Relaxed structures: TiTaRu2

Biaxial strain was applied to TiTaRu2 in the (001) plane. Positive strain is tensile. The atoms and the rest of the lattice relaxed, so that the only stress is the imposed one.

TiTaRu2 (P4/mmm), -1% biaxial strain in the (001) plane, relaxed in r2SCAN (VASP):
{"group": "P4/mmm", "cell": {"a": 3.064, "c": 6.374}, "sites": [["Ru", "2g", 0, 0, 0.2402], ["Ta", "1d", 0.5, 0.5, 0.5], ["Ti", "1c", 0.5, 0.5, 0]]}

TiTaRu2 (P4/mmm), -1% biaxial strain in the (001) plane, relaxed in PBEsol (VASP):
{"group": "P4/mmm", "cell": {"a": 3.037, "c": 6.354}, "sites": [["Ru", "2g", 0, 0, 0.2387], ["Ta", "1d", 0.5, 0.5, 0.5], ["Ti", "1c", 0.5, 0.5, 0]]}

TiTaRu2 (P4/mmm), -0.5% biaxial strain in the (001) plane, relaxed in r2SCAN (VASP):
{"group": "P4/mmm", "cell": {"a": 3.079, "c": 6.34}, "sites": [["Ru", "2g", 0, 0, 0.2408], ["Ta", "1d", 0.5, 0.5, 0.5], ["Ti", "1c", 0.5, 0.5, 0]]}

TiTaRu2 (P4/mmm), -0.5% biaxial strain in the (001) plane, relaxed in PBEsol (VASP):
{"group": "P4/mmm", "cell": {"a": 3.052, "c": 6.317}, "sites": [["Ru", "2g", 0, 0, 0.2393], ["Ta", "1d", 0.5, 0.5, 0.5], ["Ti", "1c", 0.5, 0.5, 0]]}

TiTaRu2 (P4/mmm), +0.5% biaxial strain in the (001) plane, relaxed in r2SCAN (VASP):
{"group": "P4/mmm", "cell": {"a": 3.11, "c": 6.249}, "sites": [["Ru", "2g", 0, 0, 0.2428], ["Ta", "1d", 0.5, 0.5, 0.5], ["Ti", "1c", 0.5, 0.5, 0]]}

TiTaRu2 (P4/mmm), +0.5% biaxial strain in the (001) plane, relaxed in PBEsol (VASP):
{"group": "P4/mmm", "cell": {"a": 3.083, "c": 6.234}, "sites": [["Ru", "2g", 0, 0, 0.241], ["Ta", "1d", 0.5, 0.5, 0.5], ["Ti", "1c", 0.5, 0.5, 0]]}

TiTaRu2 (P4/mmm), +1% biaxial strain in the (001) plane, relaxed in r2SCAN (VASP):
{"group": "P4/mmm", "cell": {"a": 3.126, "c": 6.208}, "sites": [["Ru", "2g", 0, 0, 0.2438], ["Ta", "1d", 0.5, 0.5, 0.5], ["Ti", "1c", 0.5, 0.5, 0]]}

TiTaRu2 (P4/mmm), +1% biaxial strain in the (001) plane, relaxed in PBEsol (VASP):
{"group": "P4/mmm", "cell": {"a": 3.098, "c": 6.183}, "sites": [["Ru", "2g", 0, 0, 0.2421], ["Ta", "1d", 0.5, 0.5, 0.5], ["Ti", "1c", 0.5, 0.5, 0]]}

TiTaRu2 (P4/mmm), +1% biaxial strain in the (001) plane, other dimensions held, relaxed in r2SCAN (VASP):
{"group": "P4/mmm", "cell": {"a": 3.126, "c": 6.299}, "sites": [["Ru", "2g", 0, 0, 0.2433], ["Ta", "1d", 0.5, 0.5, 0.5], ["Ti", "1c", 0.5, 0.5, 0]]}

TiTaRu2 (P4/mmm), +1% biaxial strain in the (001) plane, other dimensions held, relaxed in PBEsol (VASP):
{"group": "P4/mmm", "cell": {"a": 3.098, "c": 6.28}, "sites": [["Ru", "2g", 0, 0, 0.2415], ["Ta", "1d", 0.5, 0.5, 0.5], ["Ti", "1c", 0.5, 0.5, 0]]}
